Tetragonal Hf2NbTiO8 from first principles

This crystal was built from Hf2ZrTiO8 (P-4m2; itself made from HfO2 by substitution) by replacing Zr by Nb.

Method
VASP relaxed the cell in PBEsol, with PBE PAW potentials (O, Ti_sv, Nb_sv, Hf_pv), a 520 eV cutoff, Gaussian smearing of 0.1 eV. A copy was also relaxed with the machine-learned potential PET-OMat-S.

Computing times, on virtual CPUs of a shared server
Method | k-points | One run
PBEsol (VASP) | 9×9×3 | 5.8 min on 6 CPUs
PET-OMat-S | n/a | under 1 s on 1 CPU
One run is the wall time to compute the 12-atom cell from scratch, at fixed geometry with those k-points, plus any analysis of its bands, orbitals and charges, which differs between methods.

A machine-learned potential finds that this structure, once disturbed, distorts and gains at least 12 meV per atom. PBEsol often misses the gap of magnetic compounds like this one. The spins were started parallel, and another order may lie lower.

Structure
data_Hf2NbTiO8
_symmetry_space_group_name_H-M 'P-4m2'
_symmetry_Int_Tables_number 115
_cell_length_a 3.507
_cell_length_b 3.507
_cell_length_c 10.146
_cell_angle_alpha 90
_cell_angle_beta 90
_cell_angle_gamma 90
loop_
_atom_site_label
_atom_site_fract_x
_atom_site_fract_y
_atom_site_fract_z
O1 0 0.5 0.3512
O2 0.5 0 0.4055
O3 0.5 0 0.1489
O4 0 0.5 0.0945
Ti1 0 0 0
Nb1 0 0 0.5
Hf1 0.5 0.5 0.2427

Properties
Formation energy (eV/atom): PBEsol gives −3.187
Spin moment per atom (μB): PBEsol gives 0.04
Volume per atom (Å³): PBEsol gives 10.40, PET-OMat-S gives 10.90

It has no band gap in PBEsol, and the states at the Fermi level are mainly Nb d and Ti d.

Stability
At 0 K, PET-OMat-S finds it unstable, with imaginary vibration at the zone centre (down to 88i cm⁻¹).